Relaxed structures: Cu2ZnSnS4

In Cu2ZnSnS4, one Cu atom in 8 (site 2 of 2) was replaced by Pd, Pt or Au. All runs used one cell of 32 atoms, in which the atoms and the lattice relaxed.

Pd substituting for Cu (site 2 of 2) in Cu2ZnSnS4 (I-4), 1 in 8, relaxed in r2SCAN:
{"group": "I-4", "cell": {"a": 7.667, "c": 21.773}, "sites": [["Cu", "2a", 0, 0, 0], ["Cu", "2c", 0, 0.5, 0.25], ["Cu", "2d", 0, 0.5, 0.75], ["Cu", "8g", 0.2474, 0.2487, 0.874], ["Pd", "2b", 0, 0, 0.5], ["S", "8g", 0.0027, 0.7371, 0.685], ["S", "8g", 0.0031, 0.2396, 0.9361], ["S", "8g", 0.0032, 0.7411, 0.1866], ["S", "8g", 0.0051, 0.2446, 0.4318], ["Sn", "4e", 0, 0, 0.2516], ["Sn", "4f", 0, 0.5, 0.0015], ["Zn", "8g", 0.2479, 0.7516, 0.8748]]}

Pd substituting for Cu (site 2 of 2) in Cu2ZnSnS4 (I-4), 1 in 8, relaxed in PBEsol:
{"group": "I-4", "cell": {"a": 7.61, "c": 21.63}, "sites": [["Cu", "2a", 0, 0, 0], ["Cu", "2c", 0, 0.5, 0.25], ["Cu", "2d", 0, 0.5, 0.75], ["Cu", "8g", 0.247, 0.2488, 0.8739], ["Pd", "2b", 0, 0, 0.5], ["S", "8g", 0.0038, 0.7341, 0.6846], ["S", "8g", 0.0043, 0.2366, 0.9357], ["S", "8g", 0.0045, 0.738, 0.1861], ["S", "8g", 0.0065, 0.2408, 0.4316], ["Sn", "4e", 0, 0, 0.2516], ["Sn", "4f", 0, 0.5, 0.0016], ["Zn", "8g", 0.2481, 0.7516, 0.8748]]}

Pt substituting for Cu (site 2 of 2) in Cu2ZnSnS4 (I-4), 1 in 8, relaxed in r2SCAN:
{"group": "I-4", "cell": {"a": 7.662, "c": 21.779}, "sites": [["Cu", "2a", 0, 0, 0], ["Cu", "2c", 0, 0.5, 0.25], ["Cu", "2d", 0, 0.5, 0.75], ["Cu", "8g", 0.2473, 0.2491, 0.8739], ["Pt", "2b", 0, 0, 0.5], ["S", "8g", 0.0029, 0.2396, 0.9361], ["S", "8g", 0.0029, 0.7405, 0.1862], ["S", "8g", 0.003, 0.7374, 0.6852], ["S", "8g", 0.0057, 0.241, 0.4322], ["Sn", "4e", 0, 0, 0.2511], ["Sn", "4f", 0, 0.5, 0.0015], ["Zn", "8g", 0.2478, 0.7504, 0.8747]]}

Pt substituting for Cu (site 2 of 2) in Cu2ZnSnS4 (I-4), 1 in 8, relaxed in PBEsol:
{"group": "I-4", "cell": {"a": 7.607, "c": 21.662}, "sites": [["Cu", "2a", 0, 0, 0], ["Cu", "2c", 0, 0.5, 0.25], ["Cu", "2d", 0, 0.5, 0.75], ["Cu", "8g", 0.2466, 0.2493, 0.8738], ["Pt", "2b", 0, 0, 0.5], ["S", "8g", 0.004, 0.7341, 0.6848], ["S", "8g", 0.0041, 0.2363, 0.9356], ["S", "8g", 0.0043, 0.7372, 0.1858], ["S", "8g", 0.0072, 0.2379, 0.4317], ["Sn", "4e", 0, 0, 0.2512], ["Sn", "4f", 0, 0.5, 0.0015], ["Zn", "8g", 0.2476, 0.7507, 0.8746]]}

Au substituting for Cu (site 2 of 2) in Cu2ZnSnS4 (I-4), 1 in 8, relaxed in r2SCAN:
{"group": "I-4", "cell": {"a": 7.705, "c": 21.731}, "sites": [["Au", "2b", 0, 0, 0.5], ["Cu", "2a", 0, 0, 0], ["Cu", "2c", 0, 0.5, 0.25], ["Cu", "2d", 0, 0.5, 0.75], ["Cu", "8g", 0.2425, 0.2474, 0.8729], ["S", "8g", 0.0024, 0.737, 0.6848], ["S", "8g", 0.0027, 0.7427, 0.1874], ["S", "8g", 0.0029, 0.2392, 0.936], ["S", "8g", 0.0053, 0.2536, 0.4297], ["Sn", "4e", 0, 0, 0.2525], ["Sn", "4f", 0, 0.5, 0.0006], ["Zn", "8g", 0.2459, 0.7527, 0.874]]}

Au substituting for Cu (site 2 of 2) in Cu2ZnSnS4 (I-4), 1 in 8, relaxed in PBEsol:
{"group": "I-4", "cell": {"a": 7.645, "c": 21.601}, "sites": [["Au", "2b", 0, 0, 0.5], ["Cu", "2a", 0, 0, 0], ["Cu", "2c", 0, 0.5, 0.25], ["Cu", "2d", 0, 0.5, 0.75], ["Cu", "8g", 0.2424, 0.2473, 0.8728], ["S", "8g", 0.0036, 0.7339, 0.6844], ["S", "8g", 0.0039, 0.7397, 0.1871], ["S", "8g", 0.0041, 0.2362, 0.9356], ["S", "8g", 0.0067, 0.2505, 0.4293], ["Sn", "4e", 0, 0, 0.2525], ["Sn", "4f", 0, 0.5, 0.0005], ["Zn", "8g", 0.2459, 0.7527, 0.874]]}
